TaSnS2Se2 (Pm)

The starting structure is that of SnS2 (P-3m1), with half of the S replaced by Se and half of the Sn replaced by Ta in one ordered arrangement.

We optimised the atoms and lattice with plane-wave PBE+D3(BJ), keeping the symmetry.

Computing times, on virtual CPUs of a shared Intel Xeon (Granite Rapids) server
Method | k-points | One run
PBE+D3(BJ) | 6×10×5 | 2.6 min on 1 CPU
r2SCAN+D3(BJ)-ATM+SOC | 6×10×5 | 9.8 min on 2 CPUs
One run is the wall time to compute the 6-atom cell from scratch, at fixed geometry with those k-points, plus any analysis of its bands, orbitals and charges, which differs between methods.

The density of states is a broadened average over interpolated bands, and can be 20% or more from the value at the Fermi level itself. The formation energy's elemental references include the S8 molecule.

The crystal is monoclinic (Pm). Its primitive cell in fractional coordinates:
a, b, c = 5.809, 3.577, 6.63 Å; α, β, γ = 90°, 91.39°, 90°
S 0.7542 0.5 0.1531
S 0.2485 0 0.3036
Se 0.7304 0 0.6842
Se 0.266 0.5 0.8539
Sn 0.0147 0.5 0.4992
Ta 0.9862 0 0.006

Property | PBE+D3(BJ)
Formation energy (eV/atom) | −0.669
Volume per atom (Å³) | 22.96
Density of states at E_F (states/eV per atom) | 0.42

It has no band gap in PBE+D3(BJ).